Tetragonal GeBiSbTe4 from first principles

The starting structure is that of GeSb2Te4 (I-4m2), with 1/2 of the Sb replaced by Bi in one ordered arrangement.

How was it computed?
The DFT code relaxed the cell in PBE, with the DFT code's soft PAW datasets, plane waves to 420 eV, Gaussian smearing of 0.02 eV. A copy was also relaxed with the machine-learned potential PET-OMat-S.

Computing times, on virtual CPUs of a shared Intel Xeon (Granite Rapids) server
Method | k-points | One run
PBE | 6×6×6 | 1.8 min on 1 CPU
r2SCAN | 6×6×6 | 74 s on 1 CPU
PET-OMat-S | n/a | under 1 s on 1 CPU
One run is the wall time to compute the 7-atom cell from scratch, at fixed geometry with those k-points, plus any analysis of its bands, orbitals and charges, which differs between methods.

A machine-learned potential finds that this structure, once disturbed, distorts and gains at least 41 meV per atom.

What does the calculation predict?
Method | Formation energy (eV/atom) | Volume per atom (Å³) | Highest TO phonon at Γ (cm⁻¹)
PBE | −0.031 | 33.20 | 100
PET-OMat-S | −0.037 | 33.17 | 108

It has no band gap in PBE.

What is known of its stability?
At 0 K, PBE finds it unstable, with imaginary vibration at the zone centre (down to 112i cm⁻¹).

Where are the atoms?
The crystal is tetragonal (I-4m2). Its primitive cell in JSON:
{"lattice_angstrom": [[-3.0918, 3.0918, 6.0774], [3.0918, -3.0918, 6.0774], [3.0918, 3.0918, -6.0774]], "species": ["Ge", "Sb", "Te", "Te", "Te", "Te", "Bi"], "fractional": [[0.0, 0.0, 0.0], [0.5, 0.5, 0.0], [0.5082, 0.0082, 0.5], [0.2464, 0.2464, 0.0], [0.9918, 0.4918, 0.5], [0.7536, 0.7536, 0.0], [0.25, 0.75, 0.5]]}

Ge has 6 Te at 3.00 to 3.09 Å; Bi has 6 Te at 3.09 to 3.14 Å; Sb has 6 Te at 3.08 to 3.09 Å.